Relaxed structures: Ag4AlGa3Te8

In Ag4AlGa3Te8, every Ag atom was replaced by Cu or Au. Each began in the structure of Ag4AlGa3Te8, and the atoms and the lattice relaxed within its symmetry.

Ag4AlGa3Te8 (P1), relaxed in PBEsol (VASP):
16
Lattice="8.3112 0.014 -0.0193 0.014 8.1579 0.0064 -3.0805 0.0001 6.8194" pbc="T T T"
Al 2.764 1.054 0.023
Ag 7.084 3.211 0.462
Te 5.124 1.247 1.179
Te 0.596 1.314 1.536
Te 6.202 5.41 1.858
Te 1.641 5.317 2.221
Ag -0.309 7.285 2.944
Ga 4.019 5.148 3.347
Ga 1.241 3.026 3.449
Ag 5.572 0.889 3.881
Te 3.615 2.858 4.582
Te -0.942 2.778 4.943
Te 4.653 6.859 5.263
Te 0.102 6.911 5.644
Ag -1.881 4.95 6.352
Ga 2.476 7.119 6.766

Au4AlGa3Te8 (P1), held on the lattice of Ag4AlGa3Te8, relaxed in PBEsol (VASP):
16
Lattice="8.3117 0.0139 -0.0195 0.0138 8.1577 0.0064 -3.0808 0.0002 6.8195" pbc="T T T"
Ga 5.668 7.125 0.004
Al 2.835 0.983 0.13
Au 6.467 3.525 0.102
Te 5.217 1.25 1.275
Te 0.548 1.318 1.446
Te 6.249 5.392 1.92
Te 1.521 5.342 2.142
Ga 3.944 5.094 3.204
Au 0.317 7.666 3.325
Ga 1.145 3.026 3.378
Au 5.795 0.772 3.966
Te 3.569 2.755 4.426
Te -0.952 2.724 5.044
Te 4.671 6.789 5.158
Te 0.165 6.789 5.79
Au -2.119 4.824 6.322
